Relaxed structures: SnO2

Films of SnO2 with (001) faces were cut to different thicknesses. Each has the bulk's composition, and bare surfaces. The in-plane lattice was held at the bulk's, and all atoms relaxed.

The (001) surface of SnO2 (P42/mnm), 4.8 Å film, relaxed in r2SCAN (VASP):
9
Lattice="4.766 0 0 0 4.766 0 0 0 16.2165" pbc="T T F"
O 1.007 1.007 6.424
O 3.759 3.759 6.424
Sn 2.383 2.383 6.603
Sn 0 0 8.108
O 3.355 1.411 8.108
O 1.411 3.355 8.108
Sn 2.383 2.383 9.613
O 1.007 1.007 9.793
O 3.759 3.759 9.793

The (001) surface of SnO2 (P42/mnm), 6.4 Å film, relaxed in r2SCAN (VASP):
12
Lattice="4.766 0 0 0 4.766 0 0 0 17.8248" pbc="T T F"
O 1.028 1.028 6.374
O 3.738 3.738 6.374
Sn 2.383 2.383 6.799
Sn 0 0 7.857
O 3.353 1.413 8.241
O 1.413 3.353 8.241
O 0.97 0.97 9.583
O 3.796 3.796 9.583
Sn 2.383 2.383 9.968
Sn 0 0 11.026
O 3.411 1.355 11.45
O 1.355 3.411 11.45

The (001) surface of SnO2 (P42/mnm), 8.0 Å film, relaxed in r2SCAN (VASP):
15
Lattice="4.766 0 0 0 4.766 0 0 0 19.4331" pbc="T T F"
O 1.007 1.007 6.409
O 3.759 3.759 6.409
Sn 2.383 2.383 6.66
Sn 0 0 8.021
O 3.336 1.43 8.151
O 1.43 3.336 8.151
O 0.923 0.923 9.717
Sn 2.383 2.383 9.717
O 3.843 3.843 9.717
O 3.336 1.43 11.282
O 1.43 3.336 11.282
Sn 0 0 11.412
Sn 2.383 2.383 12.773
O 1.007 1.007 13.024
O 3.759 3.759 13.024
